Relaxed structures: ZnO

In ZnO, a fraction x of the Zn atoms was replaced by Cd. Every composition used one cell of 8 atoms with 4 of these sites, and the atoms and the lattice relaxed.

Zn3CdO4 (P-43m), relaxed in r2SCAN (VASP):
{"group": "P-43m", "cell": {"a": 4.693}, "sites": [["Cd", "1a", 0, 0, 0], ["O", "4e", 0.2678, 0.2678, 0.2678], ["Zn", "3c", 0, 0.5, 0.5]]}

ZnCdO2 (P-4m2), relaxed in r2SCAN (VASP):
{"group": "P-4m2", "cell": {"a": 3.376, "c": 4.911}, "sites": [["Cd", "1a", 0, 0, 0], ["O", "2g", 0, 0.5, 0.7141], ["Zn", "1c", 0.5, 0.5, 0.5]]}

ZnCdO2 (P-4m2), relaxed in r2SCAN+D3(BJ) (VASP):
{"group": "P-4m2", "cell": {"a": 3.359, "c": 4.906}, "sites": [["Cd", "1a", 0, 0, 0], ["O", "2g", 0, 0.5, 0.714], ["Zn", "1c", 0.5, 0.5, 0.5]]}

ZnCd3O4 (P-43m), relaxed in r2SCAN (VASP):
{"group": "P-43m", "cell": {"a": 4.954}, "sites": [["Cd", "3d", 0, 0, 0.5], ["O", "4e", 0.2687, 0.2687, 0.7313], ["Zn", "1b", 0.5, 0.5, 0.5]]}

CdO (F-43m), relaxed in r2SCAN+D3(BJ) (VASP):
{"group": "F-43m", "cell": {"a": 5.076}, "sites": [["Cd", "4a", 0, 0, 0], ["O", "4c", 0.25, 0.25, 0.25]]}
